Relaxed structures: Sb

In pure Sb, one Sb atom in 32 was replaced by Ti, Pd or Pt. All runs used one cell of 32 atoms, in which the atoms and the lattice relaxed.

Ti substituting for Sb in Sb (R-3m), 1 in 32, relaxed in r2SCAN:
{"group": "R3m", "cell": {"a": 17.241, "c": 11.508}, "sites": [["Sb", "3a", 0, 0, 0.765], ["Sb", "9b", 0.0016, 0.5008, 0.7645], ["Sb", "9b", 0.0825, 0.165, 0.8983], ["Sb", "9b", 0.0828, 0.1657, 0.4257], ["Sb", "9b", 0.1455, 0.0727, 0.1213], ["Sb", "9b", 0.1678, 0.3355, 0.5621], ["Sb", "9b", 0.1684, 0.0842, 0.5616], ["Sb", "18c", 0.0844, 0.4174, 0.4298], ["Sb", "18c", 0.0846, 0.4169, 0.8956], ["Ti", "3a", 0, 0, 0.2817]]}

Ti substituting for Sb in Sb (R-3m), 1 in 32, relaxed in PBEsol:
{"group": "R3m", "cell": {"a": 17.236, "c": 10.815}, "sites": [["Sb", "3a", 0, 0, 0.7572], ["Sb", "9b", 0.0814, 0.1628, 0.9054], ["Sb", "9b", 0.0878, 0.1756, 0.4149], ["Sb", "9b", 0.1403, 0.0702, 0.1279], ["Sb", "9b", 0.163, 0.0815, 0.5557], ["Sb", "9b", 0.1669, 0.3339, 0.0875], ["Sb", "9b", 0.1706, 0.3413, 0.5755], ["Sb", "18c", 0.0816, 0.4142, 0.8967], ["Sb", "18c", 0.0872, 0.4191, 0.425], ["Ti", "3a", 0, 0, 0.3123]]}

Ti substituting for Sb in Sb (R-3m), 1 in 32, relaxed in HSE06:
{"group": "R3m", "cell": {"a": 17.188, "c": 11.362}, "sites": [["Sb", "3a", 0, 0, 0.763], ["Sb", "9b", 0.001, 0.5005, 0.7609], ["Sb", "9b", 0.0821, 0.1641, 0.899], ["Sb", "9b", 0.0853, 0.1706, 0.4197], ["Sb", "9b", 0.1456, 0.0728, 0.1256], ["Sb", "9b", 0.1646, 0.0823, 0.5519], ["Sb", "9b", 0.1712, 0.3423, 0.57], ["Sb", "18c", 0.0825, 0.4153, 0.8947], ["Sb", "18c", 0.0861, 0.4186, 0.4312], ["Ti", "3a", 0, 0, 0.3004]]}

Pd substituting for Sb in Sb (R-3m), 1 in 32, relaxed in r2SCAN:
{"group": "R3m", "cell": {"a": 17.146, "c": 11.546}, "sites": [["Pd", "3a", 0, 0, 0.2561], ["Sb", "3a", 0, 0, 0.7674], ["Sb", "9b", 0.001, 0.5005, 0.2286], ["Sb", "9b", 0.0784, 0.1567, 0.4204], ["Sb", "9b", 0.0829, 0.1657, 0.9002], ["Sb", "9b", 0.1499, 0.075, 0.1187], ["Sb", "9b", 0.1655, 0.0828, 0.563], ["Sb", "9b", 0.1667, 0.3335, 0.101], ["Sb", "18c", 0.0839, 0.4157, 0.8978], ["Sb", "18c", 0.0842, 0.4173, 0.4324]]}

Pd substituting for Sb in Sb (R-3m), 1 in 32, relaxed in PBEsol:
{"group": "R3m", "cell": {"a": 17.063, "c": 10.99}, "sites": [["Pd", "3a", 0, 0, 0.2567], ["Sb", "3a", 0, 0, 0.7625], ["Sb", "9b", 0.0008, 0.5004, 0.2357], ["Sb", "9b", 0.0772, 0.1544, 0.4142], ["Sb", "9b", 0.0828, 0.1657, 0.9057], ["Sb", "9b", 0.1497, 0.0749, 0.1136], ["Sb", "9b", 0.1657, 0.0828, 0.569], ["Sb", "9b", 0.1669, 0.3339, 0.0954], ["Sb", "18c", 0.0835, 0.4153, 0.9025], ["Sb", "18c", 0.0848, 0.4171, 0.4275]]}

Pd substituting for Sb in Sb (R-3m), 1 in 32, relaxed in HSE06:
{"group": "R3m", "cell": {"a": 17.046, "c": 11.478}, "sites": [["Pd", "3a", 0, 0, 0.257], ["Sb", "3a", 0, 0, 0.7669], ["Sb", "9b", 0.0001, 0.5, 0.2298], ["Sb", "9b", 0.0787, 0.1574, 0.4217], ["Sb", "9b", 0.083, 0.166, 0.8997], ["Sb", "9b", 0.15, 0.075, 0.1173], ["Sb", "9b", 0.1657, 0.0828, 0.5636], ["Sb", "9b", 0.1667, 0.3334, 0.1008], ["Sb", "18c", 0.0841, 0.4171, 0.4321], ["Sb", "18c", 0.0842, 0.4159, 0.8975]]}

Pt substituting for Sb in Sb (R-3m), 1 in 32, relaxed in r2SCAN:
{"group": "R3m", "cell": {"a": 17.13, "c": 11.544}, "sites": [["Pt", "3a", 0, 0, 0.2579], ["Sb", "3a", 0, 0, 0.7683], ["Sb", "9b", 0.0013, 0.5007, 0.2281], ["Sb", "9b", 0.0757, 0.1515, 0.4143], ["Sb", "9b", 0.0827, 0.1654, 0.9014], ["Sb", "9b", 0.1494, 0.0747, 0.1208], ["Sb", "9b", 0.1649, 0.0824, 0.5617], ["Sb", "9b", 0.1669, 0.3339, 0.1009], ["Sb", "18c", 0.0827, 0.4152, 0.899], ["Sb", "18c", 0.0846, 0.4174, 0.4331]]}

Pt substituting for Sb in Sb (R-3m), 1 in 32, relaxed in PBEsol:
{"group": "R3m", "cell": {"a": 17.053, "c": 10.996}, "sites": [["Pt", "3a", 0, 0, 0.2551], ["Sb", "3a", 0, 0, 0.7631], ["Sb", "9b", 0.0009, 0.5004, 0.2356], ["Sb", "9b", 0.0755, 0.151, 0.4102], ["Sb", "9b", 0.0827, 0.1654, 0.9066], ["Sb", "9b", 0.1503, 0.0751, 0.1139], ["Sb", "9b", 0.1653, 0.0826, 0.5685], ["Sb", "9b", 0.1671, 0.3341, 0.0957], ["Sb", "18c", 0.0827, 0.415, 0.9035], ["Sb", "18c", 0.085, 0.4172, 0.4282]]}

Pt substituting for Sb in Sb (R-3m), 1 in 32, relaxed in HSE06:
{"group": "R3m", "cell": {"a": 17.029, "c": 11.478}, "sites": [["Pt", "3a", 0, 0, 0.2586], ["Sb", "3a", 0, 0, 0.7678], ["Sb", "9b", 0.0006, 0.5003, 0.229], ["Sb", "9b", 0.0759, 0.1517, 0.4152], ["Sb", "9b", 0.0828, 0.1655, 0.9011], ["Sb", "9b", 0.1497, 0.0748, 0.1197], ["Sb", "9b", 0.1649, 0.0825, 0.5622], ["Sb", "9b", 0.1669, 0.3339, 0.1007], ["Sb", "18c", 0.0827, 0.4152, 0.8986], ["Sb", "18c", 0.0846, 0.4173, 0.433]]}
